Relaxed structures: CaGeO3

Films of CaGeO3 with (001) faces were cut to different thicknesses. Each has the bulk's composition, and bare surfaces. Indices refer to the conventional cell of the ordered crystal (C2/c). The in-plane lattice was held at the bulk's, and all atoms relaxed.

The (001) surface of CaGeO3 (C2/c), 5.4 Å film, relaxed in HSE06:
20
Lattice="7.1063 0.0219 0 -0.4798 7.0902 0 0 0 17.832" pbc="T T F"
O 5.719 6.152 6.655
O 4.467 3.937 7.209
Ca 0.159 0.944 7.531
Ge 6.204 4.897 7.72
Ca 3.503 6.061 7.719
O 2.256 2.082 7.939
O 4.95 1.073 7.995
O 0.838 5.702 7.985
Ge 3.934 2.506 8.09
O 6.709 3.311 8.476
O 5.378 5.356 9.356
Ge 1.047 6.14 9.742
O 0.51 0.483 9.837
O 4.143 2.944 9.847
O 2.725 6.563 9.893
Ca 1.478 2.584 10.113
Ge 5.883 3.77 10.112
Ca 5.302 0.611 10.301
O 0.514 4.708 10.623
O 6.368 2.515 11.177

The (001) surface of CaGeO3 (C2/c), 5.4 Å film, relaxed in PBEsol:
20
Lattice="7.0641 -0.0016 0 -0.5002 7.0464 0 0 0 17.832" pbc="T T F"
O 5.66 6.116 6.645
O 4.432 3.892 7.182
Ca 0.16 0.94 7.536
Ge 6.151 4.838 7.701
Ca 3.456 5.995 7.736
O 2.213 2.049 7.928
O 4.928 1.022 8.004
O 0.849 5.674 7.963
Ge 3.902 2.461 8.094
O 6.672 3.247 8.486
O 5.315 5.325 9.346
Ge 1.021 6.113 9.738
O 0.495 0.505 9.828
O 4.074 2.9 9.869
O 2.71 6.525 9.904
Ca 1.467 2.578 10.096
Ge 5.836 3.734 10.131
Ca 5.263 0.587 10.296
O 0.491 4.681 10.65
O 6.327 2.456 11.187

The (001) surface of CaGeO3 (C2/c), 5.4 Å film, relaxed in r2SCAN:
20
Lattice="7.0826 -0.0021 0 -0.502 7.0647 0 0 0 17.832" pbc="T T F"
O 5.685 6.116 6.647
O 4.451 3.892 7.191
Ca 0.157 0.954 7.527
Ge 6.167 4.849 7.706
Ca 3.459 6.009 7.722
O 2.233 2.058 7.926
O 4.932 1.036 8
O 0.838 5.677 7.981
Ge 3.913 2.468 8.09
O 6.685 3.267 8.49
O 5.333 5.326 9.342
Ge 1.022 6.127 9.742
O 0.505 0.495 9.832
O 4.097 2.918 9.851
O 2.703 6.537 9.906
Ca 1.476 2.586 10.11
Ge 5.851 3.745 10.126
Ca 5.28 0.577 10.305
O 0.484 4.704 10.641
O 6.333 2.478 11.185

The (001) surface of CaGeO3 (C2/c), 8.0 Å film, relaxed in HSE06:
30
Lattice="7.1063 0.0219 0 -0.4798 7.0902 0 0 0 20.5105" pbc="T T F"
O 4.06 3.691 6.787
O 2.501 1.1 6.988
O 6.203 6.074 7.053
Ca 3.859 5.873 7.224
Ca 0.288 1.185 7.388
Ge 3.744 2.171 7.535
O 5.037 1.011 7.97
O 0.068 3.322 8.152
Ge -0.319 4.963 8.205
O 1.323 5.596 8.868
O 3.316 2.809 9.233
O 5.202 5.081 9.431
O 0.618 0.833 9.7
Ge 4.546 3.588 10.224
Ca 5.555 0.419 10.255
Ca 1.029 3.167 10.255
Ge 1.201 6.705 10.286
O 5.837 2.614 10.81
O 3.124 0.374 11.08
O 0.511 5.423 11.278
O 3.432 3.632 11.643
Ge 2.916 1.949 12.305
O 1.252 2.219 12.358
O 5.703 7.034 12.54
Ge -0.155 5.804 12.976
Ca 6.211 2.309 13.123
Ca 3.529 6.181 13.286
O 4.044 1.443 13.457
O 5.97 4.51 13.523
O 1.338 6.227 13.724

The (001) surface of CaGeO3 (C2/c), 8.0 Å film, relaxed in PBEsol:
30
Lattice="7.0641 -0.0016 0 -0.5002 7.0464 0 0 0 20.5105" pbc="T T F"
O 4.028 3.683 6.849
O 2.499 1.036 7.014
O 6.12 6.032 7.04
Ca 3.749 5.846 7.309
Ca 0.289 1.169 7.397
Ge 3.722 2.143 7.579
O 5.028 0.982 8.018
O 0.042 3.281 8.163
Ge 6.709 4.931 8.192
O 1.353 5.55 8.814
O 3.255 2.754 9.295
O 5.121 5.077 9.431
O 0.628 0.845 9.68
Ge 1.198 6.654 10.249
Ca 5.533 0.411 10.255
Ca 1.025 3.156 10.255
Ge 4.502 3.576 10.261
O 5.812 2.596 10.831
O 3.152 0.331 11.08
O 0.466 5.352 11.216
O 3.389 3.653 11.696
Ge 2.894 1.905 12.318
O 1.219 2.185 12.348
O 5.638 6.995 12.493
Ge -0.177 5.775 12.931
Ca 6.158 2.28 13.114
Ca 3.516 6.063 13.202
O 4.034 1.395 13.471
O 5.87 4.475 13.497
O 1.339 6.189 13.661

The (001) surface of CaGeO3 (C2/c), 8.0 Å film, relaxed in r2SCAN:
30
Lattice="7.0826 -0.0021 0 -0.502 7.0647 0 0 0 20.5105" pbc="T T F"
O 4.023 3.676 6.826
O 2.504 1.047 7.02
O 6.141 6.04 7.049
Ca 3.754 5.86 7.282
Ca 0.279 1.181 7.382
Ge 3.727 2.149 7.57
O 5.03 0.997 8.005
O 0.042 3.307 8.152
Ge -0.35 4.95 8.195
O 1.333 5.571 8.833
O 3.283 2.775 9.273
O 5.149 5.07 9.435
O 0.631 0.84 9.686
Ca 5.541 0.405 10.255
Ca 1.028 3.165 10.255
Ge 4.52 3.578 10.253
Ge 1.193 6.677 10.258
O 5.82 2.603 10.824
O 3.14 0.346 11.075
O 0.48 5.387 11.238
O 3.406 3.639 11.678
Ge 2.906 1.917 12.316
O 1.239 2.192 12.358
O 5.666 7.002 12.505
Ge -0.176 5.786 12.94
Ca 6.185 2.276 13.128
Ca 3.524 6.074 13.228
O 4.037 1.404 13.462
O 5.894 4.486 13.49
O 1.327 6.189 13.685

The (001) surface of CaGeO3 (C2/c), 10.7 Å film, relaxed in HSE06:
40
Lattice="7.1063 0.0219 0 -0.4798 7.0902 0 0 0 23.1891" pbc="T T F"
O 4.044 3.315 6.77
O 6.386 5.597 6.899
O 2.531 0.718 7.06
Ca 4.06 5.502 7.082
Ca 0.325 0.715 7.311
Ge 3.804 1.788 7.516
O 5.118 0.613 7.779
O 0.077 2.824 8.021
Ge 6.801 4.492 8.128
O 1.15 4.926 9.125
O 5.281 4.771 9.214
O 3.533 2.36 9.3
O 0.552 0.361 9.683
Ca 5.332 0.246 10.109
Ca 1.195 2.583 10.094
Ge 4.666 3.399 10.178
Ge 1.161 6.256 10.305
O 5.958 2.45 10.804
O 2.694 6.841 10.791
O 3.671 4.038 11.471
O 0.488 5.373 11.718
O 1.464 2.571 12.398
O 5.306 6.984 12.385
Ge 2.997 3.156 12.884
Ge 6.598 6.035 13.011
Ca 6.413 2.097 13.08
Ca 2.963 6.829 13.095
O 4.086 1.961 13.506
O 0.625 7.051 13.889
O 5.984 4.662 13.975
O 3.008 4.486 14.064
Ge 4.463 4.941 15.062
O 4.081 6.588 15.168
O 6.627 1.731 15.41
Ge 0.834 0.533 15.673
Ca 4.312 1.607 15.878
O 2.107 1.604 16.129
Ca 0.098 3.91 16.107
O 4.878 3.837 16.29
O 0.115 6.097 16.419

The (001) surface of CaGeO3 (C2/c), 10.7 Å film, relaxed in PBEsol:
40
Lattice="7.0641 -0.0016 0 -0.5002 7.0464 0 0 0 23.1891" pbc="T T F"
O 3.907 3.434 6.895
O 6.129 5.689 6.905
O 2.472 0.741 7.149
Ca 3.782 5.62 7.249
Ca 0.253 0.816 7.364
Ge 3.697 1.887 7.629
O 5.035 0.724 7.892
O -0.042 2.908 8.051
Ge 6.618 4.562 8.097
O 1.13 5.059 8.946
O 5.166 4.875 9.305
O 3.369 2.465 9.422
O 0.544 0.523 9.713
Ca 5.315 0.303 10.136
Ca 1.076 2.783 10.153
Ge 1.142 6.318 10.225
Ge 4.565 3.478 10.274
O 5.869 2.484 10.838
O 2.707 6.789 10.757
O 0.47 5.24 11.54
O 3.632 4.098 11.65
O 1.396 2.549 12.432
O 5.297 6.853 12.351
Ge 6.601 5.859 12.915
Ge 2.961 3.021 12.964
Ca 3.026 6.555 13.036
Ca 6.352 1.987 13.053
O 4.059 1.769 13.476
O 0.733 6.873 13.767
O 6.001 4.461 13.884
O 2.973 4.279 14.243
Ge 4.549 4.775 15.092
O 4.144 6.43 15.138
O 6.632 1.566 15.297
Ge 0.906 0.405 15.56
Ca 4.349 1.476 15.826
Ca 0.321 3.718 15.94
O 2.131 1.551 16.04
O 5.038 3.648 16.284
O 0.195 5.904 16.294

The (001) surface of CaGeO3 (C2/c), 10.7 Å film, relaxed in r2SCAN:
40
Lattice="7.0826 -0.0021 0 -0.502 7.0647 0 0 0 23.1891" pbc="T T F"
O 3.886 3.429 6.884
O 6.147 5.696 6.917
O 2.475 0.748 7.165
Ca 3.775 5.634 7.236
Ca 0.243 0.827 7.346
Ge 3.699 1.891 7.626
O 5.036 0.742 7.877
O -0.046 2.932 8.044
Ge 6.637 4.578 8.104
O 1.111 5.082 8.958
O 5.187 4.867 9.305
O 3.399 2.476 9.409
O 0.548 0.515 9.723
Ca 5.326 0.304 10.132
Ca 1.088 2.788 10.152
Ge 1.138 6.333 10.228
Ge 4.58 3.483 10.27
O 2.701 6.8 10.742
O 5.88 2.501 10.837
O 3.636 4.082 11.635
O 0.477 5.28 11.554
O 1.412 2.562 12.447
O 5.315 6.859 12.352
Ge 6.615 5.877 12.919
Ge 2.975 3.029 12.961
Ca 3.024 6.574 13.037
Ca 6.371 1.992 13.057
O 4.067 1.782 13.466
O 0.714 6.887 13.78
O 6.008 4.493 13.884
O 3.002 4.28 14.232
Ge 4.558 4.782 15.085
O 4.158 6.43 15.145
O 6.661 1.554 15.312
Ge 0.916 0.406 15.563
Ca 4.371 1.47 15.843
O 2.14 1.549 16.024
Ca 0.338 3.728 15.953
O 5.048 3.664 16.272
O 0.227 5.933 16.305
